Relaxed structures: ZrNH

In ZrNH, a fraction x of the Zr atoms was replaced by Ti. Every composition used one cell of 12 atoms with 4 of these sites, and the atoms and the lattice relaxed.

ZrNH (P4/nmm), relaxed in PBEsol (VASP):
{"group": "P4/nmm", "origin": 2, "cell": {"a": 3.708, "c": 4.965}, "sites": [["H", "2b", 0.25, 0.75, 0.5], ["N", "2a", 0.25, 0.75, 0], ["Zr", "2c", 0.25, 0.25, 0.2007]]}

ZrNH (P4/nmm), relaxed in LDA (GPAW):
{"group": "P4/nmm", "origin": 2, "cell": {"a": 3.67, "c": 4.906}, "sites": [["H", "2b", 0.25, 0.75, 0.5], ["N", "2a", 0.25, 0.75, 0], ["Zr", "2c", 0.25, 0.25, 0.2007]]}

Zr3TiN4H4 (I4mm), unstable to distortion according to a learned potential, relaxed in PBEsol (VASP):
{"group": "I4mm", "cell": {"a": 5.17, "c": 9.799}, "sites": [["H", "8c", 0.2494, 0.2494, 0.6243], ["N", "8c", 0.2459, 0.2459, 0.3784], ["Ti", "2a", 0, 0, 0.4623], ["Zr", "2a", 0, 0, 0.9807], ["Zr", "4b", 0, 0.5, 0.2731]]}

ZrTiN2H2 (P4mm), relaxed in PBEsol (VASP):
{"group": "P4mm", "cell": {"a": 3.599, "c": 4.789}, "sites": [["H", "2c", 0, 0.5, 0.7578], ["N", "2c", 0, 0.5, 0.2344], ["Ti", "1a", 0, 0, 0.0588], ["Zr", "1b", 0.5, 0.5, 0.4567]]}

ZrTiN2H2 (P4mm), relaxed in LDA (GPAW):
{"group": "P4mm", "cell": {"a": 3.568, "c": 4.73}, "sites": [["H", "2c", 0, 0.5, 0.7588], ["N", "2c", 0, 0.5, 0.2349], ["Ti", "1a", 0, 0, 0.057], ["Zr", "1b", 0.5, 0.5, 0.4557]]}

ZrTi3N4H4 (I4mm), unstable to distortion according to a learned potential, relaxed in PBEsol (VASP):
{"group": "I4mm", "cell": {"a": 5.007, "c": 9.416}, "sites": [["H", "8c", 0.2435, 0.2435, 0.1224], ["N", "8c", 0.246, 0.246, 0.3792], ["Ti", "2a", 0, 0, 0.2834], ["Ti", "4b", 0, 0.5, 0.4724], ["Zr", "2a", 0, 0, 0.765]]}

TiNH (P4/nmm), relaxed in r2SCAN (VASP):
{"group": "P4/nmm", "origin": 2, "cell": {"a": 3.491, "c": 4.681}, "sites": [["H", "2b", 0.25, 0.75, 0.5], ["N", "2a", 0.25, 0.75, 0], ["Ti", "2c", 0.25, 0.25, 0.1988]]}

TiNH (P4/nmm), relaxed in PBEsol (VASP):
{"group": "P4/nmm", "origin": 2, "cell": {"a": 3.479, "c": 4.601}, "sites": [["H", "2b", 0.25, 0.75, 0.5], ["N", "2a", 0.25, 0.75, 0], ["Ti", "2c", 0.25, 0.25, 0.1994]]}

TiNH (P4/nmm), relaxed in LDA (GPAW):
{"group": "P4/nmm", "origin": 2, "cell": {"a": 3.457, "c": 4.546}, "sites": [["H", "2b", 0.25, 0.75, 0.5], ["N", "2a", 0.25, 0.75, 0], ["Ti", "2c", 0.25, 0.25, 0.2]]}
